Hexagonal AgPtAu2 from first principles

This crystal was derived from PtAu (R-3m) by relaxing it anew from a structure of space group P-6m2, then making a 1 + 1 superlattice of Pt and Pd (0001) planes, then replacing Pd by Ag.

How was it computed?
VASP relaxed the cell in LDA, with PBE PAW potentials (Ag, Pt, Au), a 450 eV cutoff, Gaussian smearing of 0.1 eV. A copy was also relaxed with the machine-learned potential MACE-MPA-0, r2SCAN (our DFT code) and PBE (our DFT code).

Computing times, on virtual CPUs of a shared Intel Xeon (Granite Rapids) server
Method | k-points | One run
LDA (VASP) | 15×15×4 | not given
PBE (our DFT code) | 15×15×4 | 24 s on 1 CPU
r2SCAN (our DFT code) | 15×15×4 | 46 s on 1 CPU
MACE-MPA-0 | n/a | under 1 s on 1 CPU
One run is the wall time to compute the 4-atom cell from scratch, at fixed geometry with those k-points, plus any analysis of its bands, orbitals and charges, which differs between methods.

The density of states is a broadened average over interpolated bands, and can be 20% or more from the value at the Fermi level itself. The Fermi velocity is from interpolated bands, which at times puts it 10 to 20% too low.

Where are the atoms?
The crystal is hexagonal, P-6m2 (No. 187), with a = 2.799 Å, c = 9.421 Å. Its sites are Ag 1e (2/3, 1/3, 0); Pt 1f (2/3, 1/3, 1/2); Au 2g (0, 0, 0.250).

What does the calculation predict?
Property | LDA | MACE-MPA-0 | r2SCAN | PBE
Formation energy (eV/atom) | −0.002 | 0.009 | −0.008 | 0.003
Volume per atom (Å³) | 15.98 | 17.33 | 16.78 | 17.21
Bulk modulus (GPa) | n/a | 136 | n/a | n/a
Density of states at E_F (states/eV per atom) | 0.34 | n/a | 0.34 | 0.37
Mean Fermi velocity (10⁵ m/s) | 9.4 | n/a | 9.6 | 8.9

It has no band gap in LDA.

What is known of its stability?
At 0 K, MACE-MPA-0 finds no imaginary vibration in a supercell of 64 atoms.